Relaxed structures: KCdI2Br

In KCdI2Br, every Cd atom was replaced by Ge, Sn or Ba. Each began in the structure of KCdI2Br, and the atoms and the lattice relaxed within its symmetry.

KCdI2Br (P4/mmm), unstable to distortion according to a learned potential, relaxed in PBEsol (GPAW):
{"group": "P4/mmm", "cell": {"a": 5.871, "c": 5.418}, "sites": [["Br", "1b", 0, 0, 0.5], ["Cd", "1a", 0, 0, 0], ["I", "2f", 0, 0.5, 0], ["K", "1d", 0.5, 0.5, 0.5]]}

KCdI2Br (P4/mmm), unstable to distortion according to a learned potential, relaxed in AM05 (VASP):
{"group": "P4/mmm", "cell": {"a": 5.929, "c": 5.486}, "sites": [["Br", "1b", 0, 0, 0.5], ["Cd", "1a", 0, 0, 0], ["I", "2f", 0, 0.5, 0], ["K", "1d", 0.5, 0.5, 0.5]]}

KCdI2Br (P4/mmm), unstable to distortion according to a learned potential, relaxed in SCAN (VASP):
{"group": "P4/mmm", "cell": {"a": 5.932, "c": 5.457}, "sites": [["Br", "1b", 0, 0, 0.5], ["Cd", "1a", 0, 0, 0], ["I", "2f", 0, 0.5, 0], ["K", "1d", 0.5, 0.5, 0.5]]}

KGeI2Br (P4/mmm), unstable to distortion according to a learned potential, relaxed in AM05 (SIESTA):
{"group": "P4/mmm", "cell": {"a": 5.886, "c": 5.47}, "sites": [["Br", "1b", 0, 0, 0.5], ["Ge", "1a", 0, 0, 0], ["I", "2f", 0, 0.5, 0], ["K", "1d", 0.5, 0.5, 0.5]]}

KSnI2Br (P4/mmm), unstable to distortion according to a learned potential, relaxed in PBEsol (GPAW):
{"group": "P4/mmm", "cell": {"a": 6.125, "c": 5.691}, "sites": [["Br", "1b", 0, 0, 0.5], ["I", "2f", 0, 0.5, 0], ["K", "1d", 0.5, 0.5, 0.5], ["Sn", "1a", 0, 0, 0]]}

KSnI2Br (P4/mmm), unstable to distortion according to a learned potential, relaxed in AM05 (SIESTA):
{"group": "P4/mmm", "cell": {"a": 6.196, "c": 5.764}, "sites": [["Br", "1b", 0, 0, 0.5], ["I", "2f", 0, 0.5, 0], ["K", "1d", 0.5, 0.5, 0.5], ["Sn", "1a", 0, 0, 0]]}

KBaI2Br (P4/mmm), unstable to distortion according to a learned potential, relaxed in AM05 (VASP):
{"group": "P4/mmm", "cell": {"a": 6.726, "c": 6.186}, "sites": [["Ba", "1a", 0, 0, 0], ["Br", "1b", 0, 0, 0.5], ["I", "2f", 0, 0.5, 0], ["K", "1d", 0.5, 0.5, 0.5]]}

KBaI2Br (P4/mmm), unstable to distortion according to a learned potential, relaxed in SCAN (VASP):
{"group": "P4/mmm", "cell": {"a": 6.732, "c": 6.188}, "sites": [["Ba", "1a", 0, 0, 0], ["Br", "1b", 0, 0, 0.5], ["I", "2f", 0, 0.5, 0], ["K", "1d", 0.5, 0.5, 0.5]]}

KGeI2Br (P4/mmm), held on the lattice of KCdI2Br, relaxed in PBEsol (GPAW):
{"group": "P4/mmm", "cell": {"a": 5.871, "c": 5.418}, "sites": [["Br", "1b", 0, 0, 0.5], ["Ge", "1a", 0, 0, 0], ["I", "2f", 0, 0.5, 0], ["K", "1d", 0.5, 0.5, 0.5]]}

KGeI2Br (P4/mmm), held on the lattice of KCdI2Br, relaxed in AM05 (SIESTA):
{"group": "P4/mmm", "cell": {"a": 5.94, "c": 5.485}, "sites": [["Br", "1b", 0, 0, 0.5], ["Ge", "1a", 0, 0, 0], ["I", "2f", 0, 0.5, 0], ["K", "1d", 0.5, 0.5, 0.5]]}
